Relaxed structures: Sc3InAlN5

Films of Sc3InAlN5 with (010) faces were cut to different thicknesses. Each has the bulk's composition, and bare surfaces. Indices refer to the conventional cell of the ordered crystal (Cm). On the tetragonal axes of the simpler crystal in which Al and Sc aren't told apart, (010) is of the type {001}. The in-plane lattice was held at the bulk's, and all atoms relaxed.

Sc3InAlN5 (Cm), relaxed in PBEsol (Quantum ESPRESSO):
{"group": "Cm", "cell": {"a": 9.892, "b": 4.461, "c": 6.959, "beta": 134.68}, "sites": [["Al", "2a", 0.1992, 0, 0.8002], ["In", "2a", 0.1005, 0.5, 0.401], ["N", "2a", 0.1057, 0, 0.4185], ["N", "2a", 0.2047, 0.5, 0.8111], ["N", "2a", 0.2868, 0, 0.1833], ["N", "2a", 0.4216, 0.5, 0.6115], ["N", "2a", 0.4828, 0, 0.9807], ["Sc", "2a", 0.3003, 0.5, 0.1984], ["Sc", "2a", 0.402, 0, 0.5998], ["Sc", "2a", 0.4964, 0.5, 0.9955]]}

The (010) surface of Sc3InAlN5 (Cm), 4.5 Å film, relaxed in PBEsol (Quantum ESPRESSO):
20
Lattice="7.0334 0.0002 0 -0.0036 6.9588 0 0 0 15.2338" pbc="T T F"
N 4.25 1.308 6.425
Sc 2.167 0.689 6.523
Sc 6.301 2.057 6.506
N 1.431 2.76 6.476
Sc 3.525 3.497 6.526
In 0.678 4.882 6.506
N 5.541 4.245 6.589
N 2.949 5.617 6.629
N 6.919 6.943 6.565
Al 4.903 6.276 6.754
Al 1.388 2.797 8.48
N 2.026 0.765 8.645
N 6.467 2.138 8.605
Sc 0.01 0.018 8.708
In 4.196 1.403 8.727
N 3.404 3.463 8.668
Sc 5.682 4.168 8.711
Sc 2.783 5.536 8.728
N 0.732 4.787 8.809
N 4.946 6.24 8.758

The (010) surface of Sc3InAlN5 (Cm), 6.7 Å film, relaxed in PBEsol (Quantum ESPRESSO):
30
Lattice="7.0334 0.0002 0 -0.0036 6.9588 0 0 0 17.4677" pbc="T T F"
N 4.249 1.314 6.482
N 5.543 4.205 6.534
In 0.678 4.866 6.466
N 6.912 6.949 6.513
Sc 2.148 0.702 6.557
Sc 6.316 2.067 6.553
N 1.436 2.747 6.596
Sc 3.517 3.518 6.554
N 2.965 5.634 6.559
Al 4.902 6.275 6.713
N 2.024 0.722 8.734
In 4.208 1.422 8.734
N 6.461 2.125 8.734
Al 1.378 2.805 8.734
N 3.429 3.517 8.734
Sc 5.664 4.183 8.734
N 0.73 4.797 8.734
Sc 2.78 5.556 8.734
N 4.954 6.224 8.734
Sc -0.002 6.918 8.734
Al 4.902 6.275 10.755
Sc 2.148 0.702 10.911
Sc 6.316 2.067 10.914
N 1.436 2.747 10.872
Sc 3.517 3.518 10.914
N 5.543 4.205 10.934
N 2.965 5.634 10.908
N 4.249 1.314 10.985
In 0.678 4.866 11.002
N 6.912 6.949 10.955

The (010) surface of Sc3InAlN5 (Cm), 8.9 Å film, relaxed in PBEsol (Quantum ESPRESSO):
40
Lattice="7.0334 0.0002 0 -0.0036 6.9588 0 0 0 19.7015" pbc="T T F"
N 4.253 1.308 6.466
Sc 6.316 2.076 6.547
Sc 3.511 3.521 6.55
In 0.679 4.87 6.483
N 6.908 6.943 6.53
Sc 2.144 0.689 6.55
N 1.435 2.752 6.58
N 5.541 4.219 6.554
N 2.964 5.632 6.581
Al 4.912 6.268 6.72
N 2.02 0.717 8.702
In 4.214 1.402 8.708
N 6.47 2.141 8.699
Al 1.385 2.794 8.689
N 3.416 3.508 8.714
Sc 5.646 4.193 8.745
Sc 7.019 6.941 8.747
N 0.735 4.791 8.762
Sc 2.805 5.566 8.751
N 4.953 6.219 8.774
N 4.254 1.311 10.94
N 1.438 2.74 10.927
N 6.934 0.029 10.988
Sc 2.131 0.713 10.956
Sc 6.323 2.086 10.95
Sc 3.504 3.461 10.954
N 5.535 4.197 10.999
In 0.696 4.881 10.993
N 2.952 5.621 11.002
Al 4.9 6.273 11.012
Al 1.397 2.789 12.982
N 2.026 0.739 13.147
N 6.482 2.153 13.121
N 4.95 6.232 13.122
Sc 7.03 0.042 13.152
In 4.198 1.391 13.219
N 3.393 3.463 13.172
Sc 5.659 4.169 13.151
N 0.735 4.787 13.235
Sc 2.798 5.555 13.154
